Relaxed structures: La5ZnPb3

In La5ZnPb3, a fraction x of the Zn atoms was replaced by Ag. Every composition used one cell of 18 atoms with 2 of these sites, and the atoms and the lattice relaxed.

La5ZnPb3 (P63/mcm), relaxed in vdW-DF3-opt1 (Quantum ESPRESSO):
{"group": "P6_3/mcm", "cell": {"a": 9.749, "c": 6.768}, "sites": [["La", "4d", "1/3", "2/3", 0], ["La", "6g", 0, 0.2717, 0.25], ["Pb", "6g", 0, 0.3748, 0.75], ["Zn", "2b", 0, 0, 0]]}

La5ZnPb3 (P63/mcm), relaxed in r2SCAN+SOC (our DFT code):
{"group": "P6_3/mcm", "cell": {"a": 9.809, "c": 6.958}, "sites": [["La", "4d", "1/3", "2/3", 0], ["La", "6g", 0, 0.2664, 0.25], ["Pb", "6g", 0, 0.3782, 0.75], ["Zn", "2b", 0, 0, 0]]}

La5ZnPb3 (P63/mcm), relaxed in HSE06 (our DFT code):
{"group": "P6_3/mcm", "cell": {"a": 9.81, "c": 6.989}, "sites": [["La", "4d", "1/3", "2/3", 0], ["La", "6g", 0, 0.2677, 0.25], ["Pb", "6g", 0, 0.3775, 0.75], ["Zn", "2b", 0, 0, 0]]}

La5ZnPb3 (P63/mcm), relaxed in HISS (our DFT code):
{"group": "P6_3/mcm", "cell": {"a": 9.8, "c": 7.019}, "sites": [["La", "4d", "1/3", "2/3", 0], ["La", "6g", 0, 0.2671, 0.25], ["Pb", "6g", 0, 0.3782, 0.75], ["Zn", "2b", 0, 0, 0]]}

La10ZnAgPb6 (P-31m), relaxed in PBEsol (our DFT code):
{"group": "P-31m", "cell": {"a": 9.748, "c": 6.737}, "sites": [["Ag", "1a", 0, 0, 0], ["La", "2c", "1/3", "2/3", 0], ["La", "2d", "1/3", "2/3", 0.5], ["La", "6k", 0, 0.2753, 0.2512], ["Pb", "6k", 0, 0.3737, 0.7507], ["Zn", "1b", 0, 0, 0.5]]}

La10ZnAgPb6 (P-31m), relaxed in vdW-DF3-opt1 (Quantum ESPRESSO):
{"group": "P-31m", "cell": {"a": 9.766, "c": 6.774}, "sites": [["Ag", "1a", 0, 0, 0], ["La", "2c", "1/3", "2/3", 0], ["La", "2d", "1/3", "2/3", 0.5], ["La", "6k", 0, 0.2741, 0.2518], ["Pb", "6k", 0, 0.3746, 0.751], ["Zn", "1b", 0, 0, 0.5]]}

La10ZnAgPb6 (P-31m), relaxed in r2SCAN+SOC (our DFT code):
{"group": "P-31m", "cell": {"a": 9.816, "c": 6.977}, "sites": [["Ag", "1a", 0, 0, 0], ["La", "2c", "1/3", "2/3", 0], ["La", "2d", "1/3", "2/3", 0.5], ["La", "6k", 0, 0.2687, 0.2531], ["Pb", "6k", 0, 0.3784, 0.7511], ["Zn", "1b", 0, 0, 0.5]]}

La10ZnAgPb6 (P-31m), relaxed in HSE06 (our DFT code):
{"group": "P-31m", "cell": {"a": 9.817, "c": 7.014}, "sites": [["Ag", "1a", 0, 0, 0], ["La", "2c", "1/3", "2/3", 0], ["La", "2d", "1/3", "2/3", 0.5], ["La", "6k", 0, 0.2696, 0.2517], ["Pb", "6k", 0, 0.378, 0.7509], ["Zn", "1b", 0, 0, 0.5]]}

La10ZnAgPb6 (P-31m), relaxed in HISS (our DFT code):
{"group": "P-31m", "cell": {"a": 9.805, "c": 7.055}, "sites": [["Ag", "1a", 0, 0, 0], ["La", "2c", "1/3", "2/3", 0], ["La", "2d", "1/3", "2/3", 0.5], ["La", "6k", 0, 0.2684, 0.2521], ["Pb", "6k", 0, 0.3791, 0.7511], ["Zn", "1b", 0, 0, 0.5]]}

La5AgPb3 (P63/mcm), relaxed in r2SCAN (our DFT code):
{"group": "P6_3/mcm", "cell": {"a": 9.846, "c": 6.998}, "sites": [["Ag", "2b", 0, 0, 0], ["La", "4d", "1/3", "2/3", 0], ["La", "6g", 0, 0.2709, 0.25], ["Pb", "6g", 0, 0.3781, 0.75]]}

La5AgPb3 (P63/mcm), relaxed in PBEsol (our DFT code):
{"group": "P6_3/mcm", "cell": {"a": 9.751, "c": 6.775}, "sites": [["Ag", "2b", 0, 0, 0], ["La", "4d", "1/3", "2/3", 0], ["La", "6g", 0, 0.2741, 0.25], ["Pb", "6g", 0, 0.376, 0.75]]}

La5AgPb3 (P63/mcm), relaxed in r2SCAN+SOC (our DFT code):
{"group": "P6_3/mcm", "cell": {"a": 9.827, "c": 6.982}, "sites": [["Ag", "2b", 0, 0, 0], ["La", "4d", "1/3", "2/3", 0], ["La", "6g", 0, 0.2713, 0.25], ["Pb", "6g", 0, 0.3781, 0.75]]}
